Relaxed structures: ZrNi5

In ZrNi5, every Zr atom was replaced by Ti or Hf. Each began in the structure of ZrNi5, and the atoms and the lattice relaxed within its symmetry.

ZrNi5 (F-43m), relaxed in PBEsol (VASP):
{"group": "F-43m", "cell": {"a": 6.608}, "sites": [["Ni", "4c", 0.25, 0.25, 0.25], ["Ni", "16e", 0.124, 0.124, 0.624], ["Zr", "4a", 0, 0, 0]]}

ZrNi5 (F-43m), relaxed in r2SCAN+rVV10 (our DFT code):
{"group": "F-43m", "cell": {"a": 6.612}, "sites": [["Ni", "4c", 0.25, 0.25, 0.25], ["Ni", "16e", 0.1238, 0.1238, 0.6238], ["Zr", "4a", 0, 0, 0]]}

HfNi5 (F-43m), relaxed in LDA (our DFT code):
{"group": "F-43m", "cell": {"a": 6.516}, "sites": [["Hf", "4a", 0, 0, 0], ["Ni", "4c", 0.25, 0.25, 0.25], ["Ni", "16e", 0.124, 0.124, 0.624]]}

HfNi5 (F-43m), relaxed in r2SCAN+rVV10 (our DFT code):
{"group": "F-43m", "cell": {"a": 6.584}, "sites": [["Hf", "4a", 0, 0, 0], ["Ni", "4c", 0.25, 0.25, 0.25], ["Ni", "16e", 0.1239, 0.1239, 0.6239]]}

TiNi5 (F-43m), held on the lattice of ZrNi5, relaxed in LDA (our DFT code):
{"group": "F-43m", "cell": {"a": 6.54}, "sites": [["Ni", "4c", 0.25, 0.25, 0.25], ["Ni", "16e", 0.1244, 0.1244, 0.6244], ["Ti", "4a", 0, 0, 0]]}

TiNi5 (F-43m), held on the lattice of ZrNi5, relaxed in PBEsol (VASP):
{"group": "F-43m", "cell": {"a": 6.608}, "sites": [["Ni", "4c", 0.25, 0.25, 0.25], ["Ni", "16e", 0.1244, 0.1244, 0.6244], ["Ti", "4a", 0, 0, 0]]}

TiNi5 (F-43m), held on the lattice of ZrNi5, relaxed in r2SCAN+rVV10 (our DFT code):
{"group": "F-43m", "cell": {"a": 6.612}, "sites": [["Ni", "4c", 0.25, 0.25, 0.25], ["Ni", "16e", 0.1243, 0.1243, 0.6243], ["Ti", "4a", 0, 0, 0]]}
